Relaxed structures: K2ClBr

Films of K2ClBr with (11-20) faces were cut to different thicknesses. Each has the bulk's composition, and bare surfaces. Indices refer to the conventional cell of the ordered crystal (R-3m). On the cubic axes of the simpler crystal in which Cl and Br aren't told apart, (11-20) is of the type {110}. The in-plane lattice was held at the bulk's, and all atoms relaxed.

The (11-20) surface of K2ClBr (R-3m), 4.5 Å film, relaxed in PBEsol (VASP):
8
Lattice="7.851 0.0001 0 -2.6044 7.3862 0 0 0 15.2517" pbc="T T F"
Br -1.302 3.693 6.396
Cl 3.925 0 6.677
K 1.384 1.782 6.694
K 3.863 5.605 6.694
K 5.165 1.912 8.557
Cl 2.623 3.693 8.575
K 0.082 5.475 8.557
Br 0 0 8.856

The (11-20) surface of K2ClBr (R-3m), 6.8 Å film, relaxed in PBEsol (VASP):
12
Lattice="7.851 0.0001 0 -2.6044 7.3862 0 0 0 17.5034" pbc="T T F"
Br -1.302 3.693 6.424
Cl 3.925 0 6.637
K 1.438 1.828 6.598
K 3.808 5.559 6.598
Br 0 0 8.752
K 5.19 1.866 8.752
Cl 2.623 3.693 8.752
K 0.057 5.52 8.752
Cl 3.925 0 10.866
K 1.438 1.828 10.906
K 3.808 5.559 10.906
Br -1.302 3.693 11.08

The (11-20) surface of K2ClBr (R-3m), 9.0 Å film, relaxed in PBEsol (VASP):
16
Lattice="7.851 0.0001 0 -2.6044 7.3862 0 0 0 19.7551" pbc="T T F"
Br -1.302 3.693 6.412
Cl 3.925 0 6.615
K 1.419 1.835 6.622
K 3.828 5.551 6.622
K 5.166 1.852 8.661
Cl 2.623 3.693 8.716
K 0.081 5.535 8.661
Br 0 0 8.751
Cl 3.925 0 11.039
Br -1.302 3.693 11.004
K 1.383 1.842 11.094
K 3.863 5.545 11.094
K 5.13 1.858 13.133
Cl 2.623 3.693 13.14
K 0.116 5.528 13.133
Br 0 0 13.343
